Relaxed structures: Pd8Al

In Pd8Al, every Al atom was replaced by Zn or Ga. Each began in the structure of Pd8Al, and the atoms and the lattice relaxed within its symmetry.

Pd8Al (I4/mmm), relaxed in optPBE-vdW (VASP):
{"group": "I4/mmm", "cell": {"a": 8.367, "c": 3.92}, "sites": [["Al", "2a", 0, 0, 0], ["Pd", "8h", 0.1633, 0.1633, 0.5], ["Pd", "8i", 0, 0.3297, 0]]}

Pd8Al (I4/mmm), relaxed in HSE12 (our DFT code):
{"group": "I4/mmm", "cell": {"a": 8.374, "c": 3.768}, "sites": [["Al", "2a", 0, 0, 0], ["Pd", "8h", 0.1624, 0.1624, 0.5], ["Pd", "8i", 0, 0.33, 0]]}

Pd8Al (I4/mmm), relaxed in HSE06 (our DFT code):
{"group": "I4/mmm", "cell": {"a": 8.357, "c": 3.791}, "sites": [["Al", "2a", 0, 0, 0], ["Pd", "8h", 0.1627, 0.1627, 0.5], ["Pd", "8i", 0, 0.3299, 0]]}

Pd8Zn (I4/mmm), relaxed in PBEsol (our DFT code):
{"group": "I4/mmm", "cell": {"a": 8.199, "c": 3.849}, "sites": [["Pd", "8h", 0.1643, 0.1643, 0.5], ["Pd", "8i", 0, 0.331, 0], ["Zn", "2a", 0, 0, 0]]}

Pd8Zn (I4/mmm), relaxed in optPBE-vdW (VASP):
{"group": "I4/mmm", "cell": {"a": 8.382, "c": 3.923}, "sites": [["Pd", "8h", 0.1641, 0.1641, 0.5], ["Pd", "8i", 0, 0.331, 0], ["Zn", "2a", 0, 0, 0]]}

Pd8Zn (I4/mmm), relaxed in HSE06 (our DFT code):
{"group": "I4/mmm", "cell": {"a": 8.432, "c": 3.745}, "sites": [["Pd", "8h", 0.1637, 0.1637, 0.5], ["Pd", "8i", 0, 0.3305, 0], ["Zn", "2a", 0, 0, 0]]}

Pd8Ga (I4/mmm), relaxed in PBEsol (our DFT code):
{"group": "I4/mmm", "cell": {"a": 8.207, "c": 3.856}, "sites": [["Ga", "2a", 0, 0, 0], ["Pd", "8h", 0.1644, 0.1644, 0.5], ["Pd", "8i", 0, 0.3311, 0]]}

Pd8Ga (I4/mmm), relaxed in optPBE-vdW (VASP):
{"group": "I4/mmm", "cell": {"a": 8.381, "c": 3.93}, "sites": [["Ga", "2a", 0, 0, 0], ["Pd", "8h", 0.1641, 0.1641, 0.5], ["Pd", "8i", 0, 0.3309, 0]]}

Pd8Ga (I4/mmm), relaxed in HSE12 (our DFT code):
{"group": "I4/mmm", "cell": {"a": 8.399, "c": 3.765}, "sites": [["Ga", "2a", 0, 0, 0], ["Pd", "8h", 0.1629, 0.1629, 0.5], ["Pd", "8i", 0, 0.331, 0]]}

Pd8Ga (I4/mmm), relaxed in HSE06 (our DFT code):
{"group": "I4/mmm", "cell": {"a": 8.38, "c": 3.789}, "sites": [["Ga", "2a", 0, 0, 0], ["Pd", "8h", 0.1632, 0.1632, 0.5], ["Pd", "8i", 0, 0.3309, 0]]}
